Computed properties of Hf3VO8 (R-3m)

This crystal was modelled from Hf3TiO8 (R-3m; itself made from HfO2 by substitution) by replacing Ti by V.

VASP relaxed the cell in r2SCAN, with PBE PAW potentials (O, V_sv, Hf_pv), a 520 eV cutoff, Gaussian smearing of 0.1 eV. A copy was also relaxed with the machine-learned potential PET-OMat-S.

Computing times, on virtual CPUs of a shared Intel Xeon server
Method | k-points | One run
r2SCAN (VASP) | 10×10×10 | 4.3 min on 12 CPUs
TASK (VASP) | 10×10×10 | 3.7 min on 12 CPUs
HSE06 (VASP) | 5×5×5 | 1.7 h on 16 CPUs
PET-OMat-S | n/a | under 1 s on 1 CPU
One run is the wall time to compute the 12-atom cell from scratch, at fixed geometry with those k-points, plus any analysis of its bands, orbitals and charges, which differs between methods.

A machine-learned potential finds that this structure, once disturbed, distorts and gains at least 57 meV per atom. The density of states is a broadened average over interpolated bands, and can be 20% or more from the value at the Fermi level itself. The spins were started parallel, and another order may lie lower.

data_Hf3VO8
_symmetry_space_group_name_H-M 'R-3m'
_symmetry_Int_Tables_number 166
_cell_length_a 3.519
_cell_length_b 3.519
_cell_length_c 34.161
_cell_angle_alpha 90
_cell_angle_beta 90
_cell_angle_gamma 120
loop_
_atom_site_label
_atom_site_fract_x
_atom_site_fract_y
_atom_site_fract_z
O1 0 0 0.0588
O2 0 0 0.3165
O3 0 0 0.1885
O4 0 0 0.4354
V1 0 0 0
Hf1 0 0 0.2532
Hf2 0 0 0.5

Property | r2SCAN | PET-OMat-S
Formation energy (eV/atom) | −3.440 | n/a
Spin moment per atom (μB) | 0.08 | n/a
Volume per atom (Å³) | 10.18 | 10.51
Bulk modulus (GPa) | n/a | 245
Density of states within 0.4 eV of E_F (states/eV per atom) | 0.19 | n/a

It has no band gap in r2SCAN, and the states at the Fermi level are mainly V d. PBEsol+DMFT in the program w2dynamics has no result, as its self-consistent loop didn't settle.

At 0 K, PET-OMat-S finds it unstable, with imaginary vibration in a supercell of 48 atoms (down to 187i cm⁻¹).